Crystal record: VPd6Al (P4/mmm)

VPd6Al was derived from TaPt6Al (P4/mmm) by replacing Pt by Pd, then replacing Ta by V.

Structure relaxed by r2SCAN in our DFT code. Relaxed separately: the hybrid HSE06 (our DFT code) and PBEsol (our DFT code).

Computing times, on virtual CPUs of a shared Intel Xeon server
Method | k-points | One run
r2SCAN (our DFT code) | 9×9×5 | 3.2 min on 2 CPUs
PBEsol (our DFT code) | 9×9×5 | 2.5 min on 1 CPU
MN15-L (VASP) | 9×9×5 | not given
r2SCAN+SOC (VASP) | 9×9×5 | not given
r2SCAN+D3(BJ) (our DFT code) | 9×9×5 | 95 s on 2 CPUs
HSE06 (our DFT code) | 7×7×4 | 2.3 min on 8 CPUs
One run is the wall time to compute the 8-atom cell from scratch, at fixed geometry with those k-points, plus any analysis of its bands, orbitals and charges, which differs between methods.

r2SCAN tends to overstate a metal's moments. HSE06 tends to make a metal's bands too wide and its moments too large, so a GGA is often nearer to measurement. The density of states is a broadened average over interpolated bands, and can be 20% or more from the value at the Fermi level itself. Bulk VPd6Al was computed with parallel spins. At its relaxed geometry under PBEsol, the lower of two antiparallel starts ends within 15 meV per magnetic atom, so the true order is left open. That test may not hold for r2SCAN, which finds much larger moments.

Formation energy (eV/atom): r2SCAN gives −0.469, PBEsol gives −0.476
Spin moment per atom (μB): r2SCAN gives 0.15, HSE06 gives 0.23, PBEsol gives 0.04
Volume per atom (Å³): r2SCAN gives 14.50, PBEsol gives 14.14
Bulk modulus (GPa): PBEsol gives 205
Density of states at E_F (states/eV per atom): r2SCAN gives 0.62, HSE06 gives 0.44, PBEsol gives 0.57

It has no band gap in r2SCAN, and the states at the Fermi level are mainly Pd d and V d. It has none in HSE06 either.

At 0 K, r2SCAN finds no imaginary vibration at the zone centre, though the machine-learned potential SevenNet-l3i5 finds it unstable, with imaginary vibration in a supercell of 32 atoms (down to 53i cm⁻¹).

The crystal is tetragonal (P4/mmm). Its primitive cell in extended XYZ format, in Å:
8
Lattice="3.8682 0 0 0 3.8682 0 0 0 7.7501" pbc="T T T"
Al 0 0 3.875
V 0 0 0
Pd 1.934 1.934 0
Pd 1.934 1.934 3.875
Pd 0 1.934 1.931
Pd 0 1.934 5.819
Pd 1.934 0 1.931
Pd 1.934 0 5.819